Relaxed structures: ScCo2Si2

In ScCo2Si2, a fraction x of the Sc atoms was replaced by Zr. Every composition used one cell of 10 atoms with 2 of these sites, and the atoms and the lattice relaxed.

ScCo2Si2 (I4/mmm), relaxed in LDA (GPAW):
{"group": "I4/mmm", "cell": {"a": 3.704, "c": 9.456}, "sites": [["Co", "4d", 0, 0.5, 0.25], ["Sc", "2a", 0, 0, 0], ["Si", "4e", 0, 0, 0.3761]]}

ScCo2Si2 (started in I4/mmm), relaxed in vdW-DF (SIESTA):
{"group": "Fmmm", "cell": {"a": 5.424, "b": 5.425, "c": 9.691}, "sites": [["Co", "8f", 0.25, 0.25, 0.25], ["Sc", "4a", 0, 0, 0], ["Si", "8i", 0, 0, 0.3768]]}

ZrScCo4Si4 (Cmmm), relaxed in LDA (GPAW):
{"group": "Cmmm", "cell": {"a": 5.227, "b": 9.473, "c": 5.225}, "sites": [["Co", "8m", 0.25, 0.25, 0.249], ["Sc", "2c", 0, 0.5, 0.5], ["Si", "4i", 0, 0.377, 0], ["Si", "4j", 0, 0.1234, 0.5], ["Zr", "2a", 0, 0, 0]]}

ZrScCo4Si4 (Cmmm), relaxed in vdW-DF (SIESTA):
{"group": "Cmmm", "cell": {"a": 5.406, "b": 9.71, "c": 5.406}, "sites": [["Co", "8m", 0.25, 0.25, 0.2489], ["Sc", "2c", 0, 0.5, 0.5], ["Si", "4i", 0, 0.3778, 0], ["Si", "4j", 0, 0.1227, 0.5], ["Zr", "2a", 0, 0, 0]]}
